Relaxed structures: CsRb

Biaxial strain was applied to CsRb in the (001) plane. Positive strain is tensile. The atoms and the rest of the lattice relaxed, so that the only stress is the imposed one.

CsRb (P4/mmm), -1.2% biaxial strain in the (001) plane, relaxed in PBE (GPAW) (doubtful):
{"group": "P4/mmm", "cell": {"a": 5.599, "c": 6.446}, "sites": [["Cs", "1d", 0.5, 0.5, 0.5], ["Rb", "1a", 0, 0, 0]]}

CsRb (P4/mmm), -2.4% biaxial strain in the (001) plane, relaxed in PBE (GPAW) (doubtful):
{"group": "P4/mmm", "cell": {"a": 5.531, "c": 6.777}, "sites": [["Cs", "1d", 0.5, 0.5, 0.5], ["Rb", "1a", 0, 0, 0]]}

CsRb (P4/mmm), -3.6% biaxial strain in the (001) plane, relaxed in PBE (GPAW) (doubtful):
{"group": "P4/mmm", "cell": {"a": 5.463, "c": 6.941}, "sites": [["Cs", "1d", 0.5, 0.5, 0.5], ["Rb", "1a", 0, 0, 0]]}

CsRb (P4/mmm), -3.6% biaxial strain in the (001) plane, other dimensions held, relaxed in PBE (GPAW) (doubtful):
{"group": "P4/mmm", "cell": {"a": 5.463, "c": 6.345}, "sites": [["Cs", "1d", 0.5, 0.5, 0.5], ["Rb", "1a", 0, 0, 0]]}
